Relaxed structures: LaVO4

In LaVO4, one V atom in 4 was replaced by Ru or Ir. All runs used one cell of 24 atoms, in which the atoms and the lattice relaxed.

Ru substituting for V in LaVO4 (P21/c), 1 in 4, spin-polarized, relaxed in HSE06:
24
Lattice="-6.7619 -0.063 -0.102 -1.9254 0.0776 -6.847 -0.0688 -7.3179 0.1017" pbc="T T T"
O -6.548 -2.878 -6.569
O -8.306 -0.95 -6.28
O -6.672 -5.697 -5.96
La -4.448 -2.485 -5.47
Ru -7.77 -2.314 -5.216
O -4.361 0.011 -5.244
O -2.145 -3.582 -5.084
La -2.184 -6.147 -4.872
V -5.59 -6.118 -4.716
O -4.642 -4.828 -4.154
O -6.347 -2.048 -4.153
O -2.137 -1.059 -3.625
O -6.655 -6.637 -3.524
O -2.245 -5.284 -2.584
O -4.179 -2.522 -2.506
V -3.122 -1.246 -2.219
La -6.427 -1.173 -1.88
O -4.262 -7.28 -1.809
O -6.792 -3.708 -1.787
La -4.52 -4.769 -1.369
V -1.166 -4.862 -1.345
O -2.049 -1.538 -0.952
O -6.98 -6.176 -0.791
O -2.286 -4.413 -0.161

Ru substituting for V in LaVO4 (P21/c), 1 in 4, spin-polarized, relaxed in PBEsol:
24
Lattice="-6.7029 -0.072 -0.0803 -1.887 0.0534 -6.8067 -0.0784 -7.2607 0.0788" pbc="T T T"
O -6.478 -2.853 -6.565
O -8.246 -0.946 -6.229
O -6.639 -5.654 -5.934
La -4.36 -2.49 -5.437
Ru -7.671 -2.304 -5.166
O -4.303 -0.015 -5.2
O -2.119 -3.586 -5.062
La -2.182 -6.092 -4.863
V -5.549 -6.08 -4.686
O -4.588 -4.78 -4.127
O -6.236 -2.019 -4.117
O -2.073 -1.082 -3.604
O -6.631 -6.588 -3.485
O -2.278 -5.276 -2.581
O -4.139 -2.545 -2.5
V -3.075 -1.261 -2.198
O -4.241 -7.233 -1.805
O -6.735 -3.685 -1.802
La -6.35 -1.198 -1.841
La -4.501 -4.76 -1.377
V -1.166 -4.845 -1.356
O -1.999 -1.556 -0.913
O -6.887 -6.159 -0.789
O -2.277 -4.415 -0.139

Ru substituting for V in LaVO4 (P21/c), 1 in 4, spin-polarized, relaxed in r2SCAN:
24
Lattice="-6.7696 -0.0745 -0.0694 -1.8943 0.0489 -6.8339 -0.0814 -7.3135 0.0747" pbc="T T T"
O -6.542 -2.867 -6.592
O -8.326 -0.972 -6.232
O -6.684 -5.704 -5.956
La -4.402 -2.513 -5.447
Ru -7.738 -2.342 -5.183
O -4.349 -0.015 -5.212
O -2.12 -3.614 -5.083
La -2.194 -6.149 -4.886
V -5.596 -6.131 -4.706
O -4.638 -4.83 -4.143
O -6.303 -2.047 -4.132
O -2.087 -1.074 -3.591
O -6.671 -6.637 -3.5
O -2.281 -5.31 -2.591
O -4.155 -2.558 -2.524
V -3.102 -1.27 -2.198
O -4.272 -7.297 -1.808
O -6.812 -3.722 -1.797
La -6.419 -1.208 -1.838
V -1.18 -4.875 -1.36
La -4.542 -4.795 -1.39
O -2.031 -1.569 -0.914
O -6.979 -6.201 -0.785
O -2.292 -4.443 -0.144

Ir substituting for V in LaVO4 (P21/c), 1 in 4, relaxed in HSE06:
24
Lattice="-6.7596 -0.0556 -0.1124 -1.9346 0.0917 -6.9026 -0.0607 -7.3065 0.1148" pbc="T T T"
O -6.543 -2.876 -6.612
O -8.254 -0.855 -6.344
O -6.683 -5.674 -5.978
La -4.447 -2.492 -5.514
Ir -7.787 -2.212 -5.253
O -4.378 0.01 -5.317
O -2.186 -3.559 -5.177
La -2.22 -6.034 -4.896
V -5.595 -6.116 -4.748
O -4.628 -4.837 -4.189
O -6.361 -2.11 -4.142
O -2.194 -1.074 -3.709
O -6.648 -6.66 -3.555
O -2.22 -5.252 -2.596
O -4.195 -2.516 -2.495
V -3.118 -1.249 -2.253
La -6.4 -1.155 -1.902
O -4.235 -7.263 -1.822
O -6.785 -3.678 -1.778
La -4.532 -4.751 -1.324
V -1.156 -4.844 -1.341
O -2.021 -1.531 -1.004
O -6.948 -6.147 -0.818
O -2.283 -4.425 -0.148

Ir substituting for V in LaVO4 (P21/c), 1 in 4, relaxed in PBEsol:
24
Lattice="-6.7023 -0.0638 -0.0848 -1.8908 0.0603 -6.8451 -0.0694 -7.2626 0.084" pbc="T T T"
O -6.47 -2.854 -6.6
O -8.147 -0.828 -6.271
O -6.642 -5.633 -5.94
La -4.371 -2.502 -5.464
O -4.315 -0.018 -5.259
O -2.145 -3.579 -5.193
Ir -7.695 -2.218 -5.201
La -2.208 -6.003 -4.876
V -5.553 -6.097 -4.708
O -4.581 -4.809 -4.13
O -6.265 -2.123 -4.083
O -2.131 -1.102 -3.678
O -6.634 -6.647 -3.522
O -2.248 -5.238 -2.59
O -4.155 -2.541 -2.488
V -3.069 -1.268 -2.221
La -6.321 -1.184 -1.851
O -4.207 -7.229 -1.82
O -6.727 -3.662 -1.775
La -4.508 -4.751 -1.342
V -1.156 -4.83 -1.341
O -1.968 -1.56 -0.951
O -6.86 -6.142 -0.818
O -2.277 -4.44 -0.113

Ir substituting for V in LaVO4 (P21/c), 1 in 4, relaxed in r2SCAN:
24
Lattice="-6.7683 -0.0659 -0.0776 -1.9017 0.0628 -6.8717 -0.0721 -7.311 0.0871" pbc="T T T"
O -6.534 -2.86 -6.623
O -8.243 -0.858 -6.28
O -6.689 -5.674 -5.959
La -4.409 -2.519 -5.469
O -4.366 -0.013 -5.273
O -2.155 -3.593 -5.183
Ir -7.761 -2.241 -5.214
La -2.223 -6.048 -4.897
V -5.602 -6.137 -4.724
O -4.63 -4.85 -4.143
O -6.326 -2.137 -4.102
O -2.145 -1.091 -3.67
O -6.676 -6.683 -3.533
O -2.255 -5.272 -2.595
O -4.173 -2.551 -2.512
V -3.097 -1.274 -2.225
La -6.391 -1.194 -1.855
O -4.241 -7.287 -1.817
O -6.802 -3.697 -1.772
La -4.546 -4.78 -1.352
V -1.169 -4.861 -1.344
O -2.001 -1.569 -0.957
O -6.95 -6.182 -0.809
O -2.287 -4.464 -0.117
